Computed properties of Sc2GaAlSe6 (R3)

Sc2GaAlSe6 was built from In2GaAlO6 (R3; itself made from In2O3 by substitution) by replacing In by Sc, then replacing O by Se.

We optimised the atoms and lattice with plane-wave PBE in VASP, keeping the symmetry. We then ran the hybrid HSE06 (VASP) on the result. For comparison we relaxed it with the machine-learned potential MACE-MPA-0.

Computing times, on virtual CPUs of a shared server
Method | k-points | One run
PBE (VASP) | 5×5×5 | not given
SCAN (GPAW) | 5×5×5 | 20 min on 6 CPUs
HSE06 (VASP) | 3×3×3 | not given
MACE-MPA-0 | n/a | under 1 s on 1 CPU
One run is the wall time to compute the 10-atom cell from scratch, at fixed geometry with those k-points, plus any analysis of its bands, orbitals and charges, which differs between methods.

An atom moved by 2.2 Å as the cell relaxed, so its bonds may not be those that it was built with. The HSE06 k-mesh misses a band edge, which was reached by a step of 0.39 eV along the PBE bands.

{"space_group": "R3 (No. 146, hexagonal axes)", "abc_angstrom": [6.607, 6.607, 18.888], "angles": [90, 90, 120], "sites": [["Se", "9b", 0.321, 0.3305, 0.0621], ["Se", "9b", 0.3172, 0.0002, 0.2393], ["Al", "3a", 0, 0, 0.3232], ["Ga", "3a", 0, 0, 0.9735], ["Sc", "3a", 0, 0, 0.652], ["Sc", "3a", 0, 0, 0.147]]}

Property | Method and value
Band gap (eV) | PBE gives 0.89, HSE06 gives 1.78
Formation energy (eV/atom) | PBE gives −1.124, MACE-MPA-0 gives −1.146
Volume per atom (Å³) | PBE gives 23.80, MACE-MPA-0 gives 23.65
Bulk modulus (GPa) | MACE-MPA-0 gives 47
Harmonic-mean electron mass (m_e) | PBE gives 0.592
Harmonic-mean hole mass (m_e) | PBE gives 0.36

In PBE the gap is indirect; the valence edge is mainly Se p; the conduction edge is mainly Sc d and Ga s.

At 0 K, MACE-MPA-0 finds no imaginary vibration in a supercell of 80 atoms.